Relaxed structures: Ag5Cu4

One point defect at a time was put into Ag5Cu4: Cu vacancy (next to 3 Ag and 9 Cu); Ag vacancy (site 3 of 3); N interstitial. The perfect cell has 36 atoms. Its lattice was held, and the atoms relaxed.

Ag5Cu4 (P-3m1), relaxed in r2SCAN+D3(BJ):
{"group": "P-3m1", "cell": {"a": 2.771, "c": 19.625}, "sites": [["Ag", "1a", 0, 0, 0], ["Ag", "2d", "1/3", "2/3", 0.2463], ["Ag", "2d", "1/3", "2/3", 0.877], ["Cu", "2c", 0, 0, 0.3559], ["Cu", "2d", "1/3", "2/3", 0.5483]]}

A neutral Cu vacancy (next to 3 Ag and 9 Cu) in Ag5Cu4 (P-3m1), 36-atom cell, relaxed in r2SCAN:
{"group": "P3m1", "cell": {"a": 5.588, "c": 19.784}, "sites": [["Ag", "1a", 0, 0, 0.0009], ["Ag", "1b", "1/3", "2/3", 0.2481], ["Ag", "1b", "1/3", "2/3", 0.8772], ["Ag", "1c", "2/3", "1/3", 0.1245], ["Ag", "1c", "2/3", "1/3", 0.7517], ["Ag", "3d", 0, 0.5, 0.0011], ["Ag", "3d", 0.1664, 0.3329, 0.1252], ["Ag", "3d", 0.1668, 0.3336, 0.7528], ["Ag", "3d", 0.3315, 0.1657, 0.2502], ["Ag", "3d", 0.3335, 0.1667, 0.8769], ["Cu", "1a", 0, 0, 0.643], ["Cu", "1b", "1/3", "2/3", 0.5445], ["Cu", "1c", "2/3", "1/3", 0.4503], ["Cu", "3d", 0.0031, 0.5016, 0.642], ["Cu", "3d", 0.0038, 0.5019, 0.3571], ["Cu", "3d", 0.1595, 0.3191, 0.4493], ["Cu", "3d", 0.3322, 0.1661, 0.5466]]}

A neutral Cu vacancy (next to 3 Ag and 9 Cu) in Ag5Cu4 (P-3m1), 36-atom cell, relaxed in PBEsol:
{"group": "P3m1", "cell": {"a": 5.539, "c": 19.597}, "sites": [["Ag", "1a", 0, 0, 0.0009], ["Ag", "1b", "1/3", "2/3", 0.2464], ["Ag", "1b", "1/3", "2/3", 0.8779], ["Ag", "1c", "2/3", "1/3", 0.1238], ["Ag", "1c", "2/3", "1/3", 0.7536], ["Ag", "3d", 0, 0.5, 0.0011], ["Ag", "3d", 0.1664, 0.3329, 0.1243], ["Ag", "3d", 0.1668, 0.3335, 0.7544], ["Ag", "3d", 0.3314, 0.1657, 0.2483], ["Ag", "3d", 0.3335, 0.1668, 0.8777], ["Cu", "1a", 0, 0, 0.6444], ["Cu", "1b", "1/3", "2/3", 0.5452], ["Cu", "1c", "2/3", "1/3", 0.4499], ["Cu", "3d", 0.0025, 0.5012, 0.6436], ["Cu", "3d", 0.0028, 0.5014, 0.3554], ["Cu", "3d", 0.1603, 0.3206, 0.4488], ["Cu", "3d", 0.3321, 0.166, 0.5471]]}

A neutral Cu vacancy (next to 3 Ag and 9 Cu) in Ag5Cu4 (P-3m1), 36-atom cell, relaxed in r2SCAN+D3(BJ):
{"group": "P3m1", "cell": {"a": 5.543, "c": 19.625}, "sites": [["Ag", "1a", 0, 0, 0.0009], ["Ag", "1b", "1/3", "2/3", 0.2477], ["Ag", "1b", "1/3", "2/3", 0.8774], ["Ag", "1c", "2/3", "1/3", 0.1248], ["Ag", "1c", "2/3", "1/3", 0.7519], ["Ag", "3d", 0.1664, 0.3328, 0.1251], ["Ag", "3d", 0.1668, 0.3336, 0.7532], ["Ag", "3d", 0.331, 0.1655, 0.2502], ["Ag", "3d", 0.3336, 0.1668, 0.877], ["Ag", "3d", 0.5, 0.0001, 0.0012], ["Cu", "1a", 0, 0, 0.6433], ["Cu", "1b", "1/3", "2/3", 0.5441], ["Cu", "1c", "2/3", "1/3", 0.4504], ["Cu", "3d", 0.0036, 0.5018, 0.6422], ["Cu", "3d", 0.0037, 0.5018, 0.3568], ["Cu", "3d", 0.1588, 0.3176, 0.4489], ["Cu", "3d", 0.332, 0.166, 0.5467]]}

A neutral Ag vacancy (site 3 of 3) in Ag5Cu4 (P-3m1), 36-atom cell, relaxed in r2SCAN:
{"group": "P3m1", "cell": {"a": 5.588, "c": 19.784}, "sites": [["Ag", "1a", 0, 0, 0.1225], ["Ag", "1b", "1/3", "2/3", 0.999], ["Ag", "1c", "2/3", "1/3", 0.2462], ["Ag", "1c", "2/3", "1/3", 0.8747], ["Ag", "3d", 0.166, 0.3321, 0.8736], ["Ag", "3d", 0.1667, 0.3334, 0.2469], ["Ag", "3d", 0.333, 0.1665, 0.9981], ["Ag", "3d", 0.5, 0, 0.1223], ["Ag", "3d", 0.5001, 0.0003, 0.7526], ["Cu", "1a", 0, 0, 0.452], ["Cu", "1b", "1/3", "2/3", 0.3574], ["Cu", "1b", "1/3", "2/3", 0.6447], ["Cu", "1c", "2/3", "1/3", 0.5511], ["Cu", "3d", 0.1655, 0.3311, 0.5496], ["Cu", "3d", 0.3226, 0.1613, 0.6461], ["Cu", "3d", 0.3359, 0.1679, 0.3568], ["Cu", "3d", 0.5006, 0.0013, 0.4534]]}

A neutral Ag vacancy (site 3 of 3) in Ag5Cu4 (P-3m1), 36-atom cell, relaxed in PBEsol:
{"group": "P3m1", "cell": {"a": 5.539, "c": 19.597}, "sites": [["Ag", "1a", 0, 0, 0.1218], ["Ag", "1b", "1/3", "2/3", 0.999], ["Ag", "1c", "2/3", "1/3", 0.2448], ["Ag", "1c", "2/3", "1/3", 0.8758], ["Ag", "3d", 0.166, 0.332, 0.8746], ["Ag", "3d", 0.1667, 0.3334, 0.2452], ["Ag", "3d", 0.333, 0.1665, 0.9982], ["Ag", "3d", 0.5, 0.0001, 0.1215], ["Ag", "3d", 0.5001, 0.0003, 0.7543], ["Cu", "1a", 0, 0, 0.4517], ["Cu", "1b", "1/3", "2/3", 0.3558], ["Cu", "1b", "1/3", "2/3", 0.6463], ["Cu", "1c", "2/3", "1/3", 0.5513], ["Cu", "3d", 0.1657, 0.3313, 0.5501], ["Cu", "3d", 0.3236, 0.1618, 0.6476], ["Cu", "3d", 0.3352, 0.1676, 0.3553], ["Cu", "3d", 0.5005, 0.001, 0.4529]]}

A neutral Ag vacancy (site 3 of 3) in Ag5Cu4 (P-3m1), 36-atom cell, relaxed in r2SCAN+D3(BJ):
{"group": "P3m1", "cell": {"a": 5.543, "c": 19.625}, "sites": [["Ag", "1a", 0, 0, 0.1225], ["Ag", "1b", "1/3", "2/3", 0.9987], ["Ag", "1c", "2/3", "1/3", 0.2459], ["Ag", "1c", "2/3", "1/3", 0.875], ["Ag", "3d", 0, 0.5, 0.1221], ["Ag", "3d", 0.1658, 0.3317, 0.8734], ["Ag", "3d", 0.1667, 0.3334, 0.2466], ["Ag", "3d", 0.3329, 0.1665, 0.9981], ["Ag", "3d", 0.5002, 0.0003, 0.7529], ["Cu", "1a", 0, 0, 0.452], ["Cu", "1b", "1/3", "2/3", 0.3572], ["Cu", "1b", "1/3", "2/3", 0.6448], ["Cu", "1c", "2/3", "1/3", 0.5516], ["Cu", "3d", 0.1654, 0.3309, 0.5496], ["Cu", "3d", 0.321, 0.1605, 0.6467], ["Cu", "3d", 0.3358, 0.1679, 0.3565], ["Cu", "3d", 0.5009, 0.0018, 0.4534]]}

A neutral N interstitial in Ag5Cu4 (P-3m1), 36-atom cell, relaxed in r2SCAN:
{"group": "P3m1", "cell": {"a": 5.588, "c": 19.784}, "sites": [["Ag", "1a", 0, 0, 0.1193], ["Ag", "1a", 0, 0, 0.752], ["Ag", "1b", "1/3", "2/3", 0.9985], ["Ag", "1c", "2/3", "1/3", 0.2442], ["Ag", "1c", "2/3", "1/3", 0.8757], ["Ag", "3d", 0.1665, 0.3329, 0.2419], ["Ag", "3d", 0.1666, 0.3333, 0.8757], ["Ag", "3d", 0.3338, 0.1669, 0.9977], ["Ag", "3d", 0.5002, 0.0004, 0.7534], ["Ag", "3d", 0.5005, 0.0009, 0.1202], ["Cu", "1a", 0, 0, 0.4569], ["Cu", "1b", "1/3", "2/3", 0.3497], ["Cu", "1b", "1/3", "2/3", 0.6457], ["Cu", "1c", "2/3", "1/3", 0.5478], ["Cu", "3d", 0.0228, 0.5114, 0.451], ["Cu", "3d", 0.1696, 0.3391, 0.5501], ["Cu", "3d", 0.305, 0.1525, 0.3546], ["Cu", "3d", 0.3377, 0.1688, 0.6437], ["N", "1c", "2/3", "1/3", 0.4007]]}

A neutral N interstitial in Ag5Cu4 (P-3m1), 36-atom cell, relaxed in PBEsol:
{"group": "P3m1", "cell": {"a": 5.539, "c": 19.597}, "sites": [["Ag", "1a", 0, 0, 0.1185], ["Ag", "1a", 0, 0, 0.7538], ["Ag", "1b", "1/3", "2/3", 0.9984], ["Ag", "1c", "2/3", "1/3", 0.2428], ["Ag", "1c", "2/3", "1/3", 0.8765], ["Ag", "3d", 0.1664, 0.3329, 0.2404], ["Ag", "3d", 0.1667, 0.3333, 0.8765], ["Ag", "3d", 0.3338, 0.1669, 0.9977], ["Ag", "3d", 0.5002, 0.0003, 0.755], ["Ag", "3d", 0.5005, 0.0009, 0.1195], ["Cu", "1a", 0, 0, 0.4558], ["Cu", "1b", "1/3", "2/3", 0.3487], ["Cu", "1b", "1/3", "2/3", 0.6469], ["Cu", "1c", "2/3", "1/3", 0.5484], ["Cu", "3d", 0.0212, 0.5106, 0.4509], ["Cu", "3d", 0.1689, 0.3377, 0.5505], ["Cu", "3d", 0.3073, 0.1536, 0.3528], ["Cu", "3d", 0.3369, 0.1685, 0.6453], ["N", "1c", "2/3", "1/3", 0.4]]}

A neutral N interstitial in Ag5Cu4 (P-3m1), 36-atom cell, relaxed in r2SCAN+D3(BJ):
{"group": "P3m1", "cell": {"a": 5.543, "c": 19.625}, "sites": [["Ag", "1a", 0, 0, 0.1191], ["Ag", "1a", 0, 0, 0.7523], ["Ag", "1b", "1/3", "2/3", 0.9984], ["Ag", "1c", "2/3", "1/3", 0.2443], ["Ag", "1c", "2/3", "1/3", 0.8759], ["Ag", "3d", 0.1665, 0.3329, 0.2415], ["Ag", "3d", 0.1666, 0.3333, 0.8758], ["Ag", "3d", 0.3338, 0.1669, 0.9977], ["Ag", "3d", 0.5002, 0.0004, 0.7538], ["Ag", "3d", 0.5005, 0.001, 0.1201], ["Cu", "1a", 0, 0, 0.4567], ["Cu", "1b", "1/3", "2/3", 0.3495], ["Cu", "1b", "1/3", "2/3", 0.6459], ["Cu", "1c", "2/3", "1/3", 0.5477], ["Cu", "3d", 0.0233, 0.5117, 0.4511], ["Cu", "3d", 0.1691, 0.3383, 0.5502], ["Cu", "3d", 0.3049, 0.1525, 0.3542], ["Cu", "3d", 0.3379, 0.169, 0.644], ["N", "1c", "2/3", "1/3", 0.4006]]}
